Tetragonal ReCr2O6 from first principles

The starting structure is Materials Project mp-21241.

VASP relaxed the atoms and the lattice in PBE+U, with PBE PAW potentials (O, Cr_pv, Re), a 520 eV cutoff, Gaussian smearing of 0.05 eV, U = 3.7 eV on Cr d and 5×5×3 k-points along the computed cell's own vectors. r2SCAN was run once at that geometry, with no U, from the same starting spins. Its potential for Cr has the 3p shell in the core. The spins are collinear and spin–orbit coupling is left out, so no moment has an orbital part. An atom's moment is the part within a sphere round it, so the atoms' moments needn't add up to the cell's. In a test, such moments on V to Ni lay typically 0.2 to 0.4 μB from measured ordered moments. In a test, a search of spin orders like the one below ended with antiparallel spins for three in four known antiferromagnets, and with parallel ones for seven in eight ferromagnets.

Computing times, on virtual CPUs of a shared Intel Xeon server
Method | k-points | Work | Runs | Total CPU time
PBE+U (VASP) | 5×5×3 | 1 cell of 18 atoms, relaxed | 4 | 28 min
r2SCAN (VASP) | 5×5×3 | 1 cell of 18 atoms, fixed geometry | 1 | 20 min
A total includes any relaxation, mostly from another method's geometry, and further runs for band edges, spin states, other properties or references, whose cells and meshes can differ.

The PBE+U formation energy is against the pure elements, each relaxed by the same method but with no U on Cr. It includes the fitted corrections of Wang et al. (2021) that the Materials Project uses: −0.687 eV for each O and −1.999 eV for each Cr. In a test on known compounds, such values lay typically 0.05 eV per atom from measured enthalpies, and over 0.18 in one case of ten. It doesn't show whether the crystal is stable against other compounds.

The crystal is tetragonal, P42/mnm (No. 136), with a = 4.606 Å, c = 9.165 Å. These and the sites are of the conventional cell, and the computed one has 18 atoms.

Element | Site | Position | Spin moment in PBE+U (μB) | Spin moment in r2SCAN (μB)
O | 8j | 0.3080, 0.3080, 0.3378 | −0.02 | −0.01
O | 4f | 0.2950, 0.2950, 0 | −0.03 | −0.01
Cr | 4e | 0, 0, 0.3341 | 3.00 | 2.91
Re | 2a | 0, 0, 0 | 0.91 | 1.08

Net spin moment of the 18-atom cell: PBE+U gives 14.00 μB, r2SCAN gives 14.01 μB
Formation energy: PBE+U gives −2.206 eV/atom
Volume: PBE+U gives 10.80 Å³ per atom

In PBE+U the state given has parallel spins, and a gap at the computed k-points. Its spins started with sizes of 4 μB on Cr and 1 μB on Re. The crystal was first relaxed from a start with parallel spins, and two other patterns of signs were then tried at that geometry. The first state is the one given. The nearest other had antiparallel spins that cancel, and lay 34 meV per atom of Cr or Re above it. An order that wasn't tried may lie lower. The relaxation kept the symmetry of the atoms and their starting spins. Any distortions of under 0.02 Å were then averaged out.

The measured lattice constant a is 4.542 Å (Mikhailova et al., 2009), while PBE+U gives 4.606 Å. The measured lattice constant c is 8.9173 Å (Mikhailova et al., 2009), while PBE+U gives 9.165 Å. The measured ordered moment of Cr is 1.63 μB at 2 K (Alonso et al., 2017; it includes the orbital moment), while PBE+U gives 3.00 μB. The measured ordered moment of Re is 0.26 μB at 2 K (Alonso et al., 2017; it includes the orbital moment).